Relaxed structures: NiCu4

Films of NiCu4 with (100) faces were cut to different thicknesses. Each has the bulk's composition, and bare surfaces. Indices refer to the conventional cell of the ordered crystal (C2/m). On the cubic axes of the simpler crystal in which Ni and Cu aren't told apart, (100) is of the type {211}. The in-plane lattice was held at the bulk's, and all atoms relaxed.

NiCu4 (C2/m), relaxed in LDA (VASP):
{"group": "C2/m", "cell": {"a": 8.207, "b": 2.476, "c": 6.066, "beta": 119.53}, "sites": [["Cu", "4i", 0.0983, 0.5, 0.396], ["Cu", "4i", 0.2021, 0, 0.8014], ["Ni", "2a", 0, 0, 0]]}

The (100) surface of NiCu4 (C2/m), 3.6 Å film, relaxed in LDA (VASP):
5
Lattice="6.0659 0 0 0 2.4764 0 0 0 15.8868" pbc="T T F"
Cu 3.752 0 6.84
Cu 5.868 1.238 7.009
Ni 2.022 1.238 7.943
Cu 4.242 1.238 8.878
Cu 0.293 0 9.046

The (100) surface of NiCu4 (C2/m), 7.1 Å film, relaxed in LDA (VASP):
10
Lattice="6.0659 0 0 0 2.4764 0 0 0 19.4571" pbc="T T F"
Cu 6.046 1.238 6.617
Cu 4.009 0 7.233
Ni 2.04 1.238 7.928
Cu 0.038 0 8.664
Cu 4.037 1.238 9.386
Cu 2.029 0 10.072
Cu 6.029 1.238 10.793
Ni 4.027 0 11.529
Cu 2.058 1.238 12.224
Cu 0.02 0 12.84

The (100) surface of NiCu4 (C2/m), 10.7 Å film, relaxed in LDA (VASP):
15
Lattice="6.0659 0 0 0 2.4764 0 0 0 23.0274" pbc="T T F"
Cu 6.046 1.238 6.627
Cu 4.007 0 7.233
Ni 2.036 1.238 7.921
Cu 0.033 0 8.677
Cu 4.044 1.238 9.383
Cu 2.029 0 10.057
Cu 6.05 1.238 10.823
Ni 4.044 0 11.514
Cu 2.039 1.238 12.204
Cu 6.059 0 12.97
Cu 4.045 1.238 13.644
Cu 1.99 0 14.35
Ni 6.052 1.238 15.106
Cu 4.082 0 15.795
Cu 2.043 1.238 16.401
